Relaxed structures: TiMoVO6

Films of TiMoVO6 with (100) faces were cut to different thicknesses. Each has the bulk's composition, and bare surfaces. The in-plane lattice was held at the bulk's, and all atoms relaxed.

TiMoVO6 (P42nm), relaxed in PBEsol:
{"group": "P4_2nm", "cell": {"a": 4.678, "c": 8.425}, "sites": [["Mo", "2a", 0, 0, 0.6655], ["O", "4c", 0.2025, 0.2025, 0.1754], ["O", "4c", 0.2092, 0.2092, 0.8364], ["O", "4c", 0.2107, 0.2107, 0.4996], ["Ti", "2a", 0, 0, 0.0071], ["V", "2a", 0, 0, 0.3545]]}

The (100) surface of TiMoVO6 (P42nm), 4.7 Å film, relaxed in r2SCAN:
18
Lattice="4.6832 0 0 0 8.4886 0 0 0 17.3101" pbc="T T F"
O 0.119 4.269 6.305
O 0.914 1.426 6.515
O 0.873 6.877 6.579
Ti 0.31 8.399 7.399
Mo 0.238 2.877 7.499
V 0.237 5.556 7.63
O 3.785 1.399 8.284
O 3.806 6.993 8.331
O 3.767 4.223 8.496
O 1.426 8.467 8.814
O 1.464 2.748 8.979
O 1.444 5.643 9.026
V 2.578 1.312 9.68
Mo 2.579 7.121 9.811
Ti 2.652 4.155 9.912
O 3.215 2.633 10.731
O 3.256 5.671 10.795
O 2.461 0.024 11.005

The (100) surface of TiMoVO6 (P42nm), 4.7 Å film, relaxed in PBEsol:
18
Lattice="4.6779 0 0 0 8.4256 0 0 0 17.3101" pbc="T T F"
O 0.066 4.236 6.317
O 0.9 1.424 6.494
O 0.859 6.819 6.555
Ti 0.311 8.337 7.384
Mo 0.233 2.851 7.507
V 0.234 5.522 7.63
O 3.805 1.388 8.313
O 3.825 6.942 8.351
O 3.801 4.189 8.544
O 1.462 8.401 8.766
O 1.486 2.729 8.959
O 1.466 5.6 8.997
V 2.573 1.309 9.68
Mo 2.572 7.064 9.803
Ti 2.65 4.125 9.926
O 3.198 2.606 10.755
O 3.239 5.637 10.816
O 2.405 0.023 10.993

The (100) surface of TiMoVO6 (P42nm), 7.0 Å film, spin-polarized, relaxed in r2SCAN:
27
Lattice="4.6832 0 0 0 8.4886 0 0 0 19.6489" pbc="T T F"
O 0.407 4.099 6.377
O 0.644 1.416 6.545
O 0.496 7.004 6.452
V 4.604 5.606 7.534
Ti 0.073 8.366 7.542
Mo 0.084 2.807 7.588
O 3.524 1.413 8.236
O 3.476 4.173 8.237
O 3.525 7.037 8.289
O 1.167 5.606 8.862
O 1.283 8.44 8.921
O 1.275 2.831 8.956
V 2.342 1.361 9.824
Ti 2.342 4.412 9.824
Mo 2.342 6.934 9.824
O 3.408 2.831 10.693
O 3.4 8.44 10.728
O 3.516 5.606 10.787
O 1.16 1.413 11.413
O 1.207 4.173 11.412
O 1.158 7.037 11.36
Mo 4.599 2.807 12.061
V 0.079 5.606 12.115
Ti 4.61 8.366 12.107
O 4.04 1.416 13.104
O 4.187 7.004 13.196
O 4.277 4.099 13.272

The (100) surface of TiMoVO6 (P42nm), 7.0 Å film, spin-polarized, relaxed in PBEsol (doubtful):
27
Lattice="4.6779 0 0 0 8.4256 0 0 0 19.6489" pbc="T T F"
O 0.178 4.148 6.319
O 0.554 1.431 6.48
O 0.683 6.863 6.572
Ti 0.061 8.354 7.447
V 0.009 5.513 7.519
Mo 0.053 2.827 7.658
O 3.564 1.392 8.314
O 3.509 4.184 8.345
O 3.561 6.93 8.256
O 1.251 8.401 8.841
O 1.354 2.751 8.926
O 1.228 5.586 8.884
V 2.339 1.174 9.824
Ti 2.339 4.351 9.824
Mo 2.339 7.042 9.824
O 3.324 2.751 10.723
O 3.45 5.586 10.765
O 3.427 8.401 10.808
O 1.114 1.392 11.335
O 1.169 4.184 11.304
O 1.117 6.93 11.393
Mo 4.624 2.827 11.991
V 4.669 5.513 12.13
Ti 4.617 8.354 12.202
O 3.995 6.863 13.077
O 4.124 1.431 13.169
O 4.5 4.148 13.329

The (100) surface of TiMoVO6 (P42nm), 9.4 Å film, relaxed in r2SCAN:
36
Lattice="4.6832 0 0 0 8.4886 0 0 0 21.9878" pbc="T T F"
O 0.287 1.504 6.293
O 0.66 6.941 6.513
O 0.757 4.228 6.646
Ti 0.024 8.486 7.442
V 0.252 5.652 7.587
Mo 0.143 2.734 7.67
O 3.663 4.225 8.235
O 3.678 7.027 8.307
O 3.579 1.308 8.357
O 1.301 8.477 8.766
O 1.423 2.726 8.92
O 1.416 5.647 8.895
Mo 2.413 7.206 9.812
V 2.431 1.112 9.851
Ti 2.644 4.199 9.926
O 3.434 2.685 10.657
O 3.47 5.674 10.693
O 3.549 8.45 10.821
O 1.207 4.205 11.167
O 1.129 1.43 11.295
O 1.092 6.929 11.331
V 0.089 5.357 12.137
Ti 0.302 8.443 12.062
Mo 0.072 2.962 12.176
O 3.757 1.403 13.093
O 3.764 6.97 13.067
O 3.642 4.233 13.222
O 1.237 5.552 13.63
O 1.336 2.783 13.681
O 1.321 8.47 13.752
Mo 2.484 6.978 14.318
V 2.594 1.408 14.4
Ti 2.366 4.242 14.546
O 3.098 8.472 15.342
O 3.002 2.697 15.475
O 2.629 5.749 15.695

The (100) surface of TiMoVO6 (P42nm), 9.4 Å film, relaxed in PBEsol:
36
Lattice="4.6779 0 0 0 8.4256 0 0 0 21.9878" pbc="T T F"
O 0.286 1.492 6.306
O 0.676 6.901 6.523
O 0.752 4.189 6.63
Ti 0.027 8.413 7.465
V 0.242 5.609 7.589
Mo 0.14 2.723 7.671
O 3.653 4.189 8.232
O 3.684 6.957 8.316
O 3.589 1.321 8.379
O 1.316 8.417 8.772
O 1.426 2.703 8.922
O 1.416 5.595 8.893
Mo 2.405 7.128 9.82
V 2.427 1.127 9.856
Ti 2.623 4.178 9.931
O 3.423 2.657 10.669
O 3.47 5.642 10.708
O 3.531 8.387 10.82
O 1.192 4.174 11.168
O 1.131 1.429 11.28
O 1.084 6.87 11.318
V 0.088 5.34 12.132
Ti 0.284 8.39 12.057
Mo 0.066 2.916 12.168
O 3.755 1.382 13.095
O 3.765 6.916 13.066
O 3.655 4.204 13.216
O 1.25 5.534 13.609
O 1.345 2.744 13.672
O 1.314 8.402 13.756
Mo 2.479 6.935 14.316
V 2.581 1.396 14.399
Ti 2.366 4.2 14.523
O 3.091 8.402 15.358
O 3.015 2.689 15.465
O 2.625 5.704 15.682
